Crystal record: Mn7S2Te5 (R3m)

This crystal was built from Zn7S2Te5 (R3m; itself made from ZnTe by substitution) by replacing Zn by Mn.

How was it computed?
The geometry is from r2SCAN (VASP, 500 eV cutoff) under symmetry constraints. Values from PBEsol (VASP) and the machine-learned potential MACE-MPA-0 follow a separate relaxation.

Computing times, on virtual CPUs of a shared Intel Xeon server
Method | k-points | One run
r2SCAN (VASP) | 9×9×9 | not given
PBEsol (VASP) | 9×9×9 | not given
MACE-MPA-0 | n/a | under 1 s on 1 CPU
PBEsol+DMFT (w2dynamics) | 10×10×10 | 47 min on 16 CPUs
One run is the wall time to compute the 14-atom cell from scratch, at fixed geometry with those k-points, plus any analysis of its bands, orbitals and charges, which differs between methods. DMFT's k-points and times are for primitive cells, which can have fewer atoms, and one run covers its bands and all the iterations of its loop.

Spin-orbit coupling is left out of the properties listed below, though the crystal holds Te. The formation energy's elemental references include antiferromagnetic fcc Mn and the S8 molecule. The spins were started parallel, and another order may lie lower.

Where are the atoms?
Trigonal, R3m (No. 160, hexagonal axes), with a = 4.348 Å, c = 75.253 Å
S 3a (0, 0, 0.1054), 3a (0, 0, 0.6814)
Mn 3a (0, 0, 0.6492), 3a (0, 0, 0.9318), 3a (0, 0, 0.2145), 3a (0, 0, 0.4972), 3a (0, 0, 0.7796), 3a (0, 0, 0.0732), 3a (0, 0, 0.3556)
Te 3a (0, 0, 0.9684), 3a (0, 0, 0.2510), 3a (0, 0, 0.5337), 3a (0, 0, 0.8164), 3a (0, 0, 0.3924)

What does the calculation predict?
Property | Method and value
Band gap (eV) | r2SCAN gives 0.33, PBEsol gives 0.00
Formation energy (eV/atom) | r2SCAN gives −0.650, PBEsol gives 0.033, MACE-MPA-0 gives −0.214
Spin moment per atom (μB) | r2SCAN gives 2.50, PBEsol gives 2.35
Volume per atom (Å³) | r2SCAN gives 29.34, PBEsol gives 26.78, MACE-MPA-0 gives 29.88

In r2SCAN the valence edge is mainly Te p and Mn d; the conduction edge is mainly Mn d. Dynamical mean-field theory (PBEsol+DMFT in w2dynamics; U = 6 eV and J = 0.76 eV on Mn d; a static U of 3 eV on S p and 2 eV on Te p) describes the paramagnet at 600 K. Such results depend on U and J, and a gap is typically 0.6 eV off. The paramagnet is an insulator, whose gap is set by a wide band with few states. It has a gap of about 1.9 eV and unscreened d moments of up to 4.8 μB.

What is known of its stability?
At 0 K, MACE-MPA-0 finds no imaginary vibration in a supercell of 56 atoms.